Computed properties of Cs3RbPd2Te4 (C2)

This crystal was derived from Cs2PdTe2 (Immm) by replacing 25% of the Cs by Rb in an ordered pattern.

r2SCAN: meta-GGA DFT (our DFT code), gave the structure
HSE06: hybrid DFT (VASP), at the r2SCAN geometry
PBEsol: plane-wave DFT (our DFT code), relaxed for itself
PET-OMat-S: machine-learned potential, relaxed for itself

Computing times, on virtual CPUs of a shared AMD EPYC server
Method | k-points | One run
r2SCAN (our DFT code) | 4×4×4 | 1.9 min on 1 CPU
PBEsol (our DFT code) | 4×4×4 | 83 s on 1 CPU
SCAN (VASP) | 4×4×4 | not given
HSE06 (VASP) | 2×2×2 | not given
PET-OMat-S | n/a | under 1 s on 1 CPU
One run is the wall time to compute the 10-atom cell from scratch, at fixed geometry with those k-points, plus any analysis of its bands, orbitals and charges, which differs between methods.

Spin-orbit coupling is left out of the properties listed below, though the crystal holds Te.

data_Cs3RbPd2Te4
_symmetry_space_group_name_H-M 'C2'
_symmetry_Int_Tables_number 5
_cell_length_a 9.327
_cell_length_b 11.173
_cell_length_c 8.17
_cell_angle_alpha 90
_cell_angle_beta 116.05
_cell_angle_gamma 90
loop_
_atom_site_label
_atom_site_fract_x
_atom_site_fract_y
_atom_site_fract_z
Pd1 0.0032 0.9997 0.2518
Te1 0.207 0.0043 0.6073
Te2 0.2055 0.9946 0.0995
Rb1 0 0.6966 0
Cs1 0 0.6979 0.5
Cs2 0 0.3005 0
Cs3 0 0.3078 0.5

Property | Method and value
Band gap (eV) | r2SCAN gives 0.98, HSE06 gives 1.27, PBEsol gives 0.69
Volume per atom (Å³) | r2SCAN gives 38.24, PBEsol gives 36.39, PET-OMat-S gives 38.85
Bulk modulus (GPa) | PET-OMat-S gives 21
Harmonic-mean hole mass (m_e) | r2SCAN gives 0.79, PBEsol gives 0.62

In r2SCAN the gap is indirect; the valence edge is mainly Te p; the conduction edge is mainly Te p and Pd d.

At 0 K, r2SCAN finds no imaginary vibration at the zone centre, though PBEsol finds almost no stiffness against one strain. Its r2SCAN energy of mixing from Cs2PdTe2 and Rb2PdTe2 in the Immm structure is +3 meV/atom.